PtRhCo2 (P2/m)

This crystal was modelled from IrRhCo2 (P2/m; itself made from Co by substitution) by replacing Ir by Pt.

Structure relaxed by PBEsol in the program VASP. Also run on that structure: r2SCAN (VASP) and LDA (GPAW). Relaxed separately: the machine-learned potential MACE-MPA-0.

Computing times, on virtual CPUs of a shared server
Method | k-points | One run
PBEsol (VASP) | 13×8×7 | not given
LDA (GPAW) | 13×8×7 | 4.6 min on 6 CPUs
r2SCAN (VASP) | 13×8×7 | not given
MACE-MPA-0 | n/a | under 1 s on 1 CPU
One run is the wall time to compute the 4-atom cell from scratch, at fixed geometry with those k-points, plus any analysis of its bands, orbitals and charges, which differs between methods.

A machine-learned potential finds that this structure, once disturbed, distorts and gains at least 163 meV per atom. The density of states is a broadened average over interpolated bands, and can be 20% or more from the value at the Fermi level itself. The Fermi velocity is from interpolated bands, which at times puts it 10 to 20% too low. Bulk PtRhCo2 was computed with parallel spins. At its relaxed geometry under PBEsol, the lower of two antiparallel starts ends about 55 meV per magnetic atom higher, and no other order was tried.

Property | Method and value
Formation energy (eV/atom) | PBEsol gives 0.193, MACE-MPA-0 gives 0.150
Spin moment per atom (μB) | PBEsol gives 1.15, r2SCAN gives 1.24, LDA gives 1.11
Volume per atom (Å³) | PBEsol gives 13.02, MACE-MPA-0 gives 13.75
Density of states at E_F (states/eV per atom) | PBEsol gives 1.41, r2SCAN gives 0.81, LDA gives 1.53
Mean Fermi velocity (10⁵ m/s) | PBEsol gives 2.4, r2SCAN gives 3.9, LDA gives 2.2

It has no band gap in PBEsol, and the states at the Fermi level are mainly Co d and Rh d.

At 0 K, MACE-MPA-0 finds it unstable against strain. In PBEsol it is unstable against its elements.

The crystal is monoclinic (P2/m). Its primitive cell in POSCAR format:
PtRhCo2
1.0
2.5927 0 0.2091
0 4.3179 0
-0.4719 0 4.6133
Co Rh Pt
2 1 1
Direct
0.8312 0 0.7631
0.1688 0 0.2369
0.5 0.5 0
0 0.5 0.5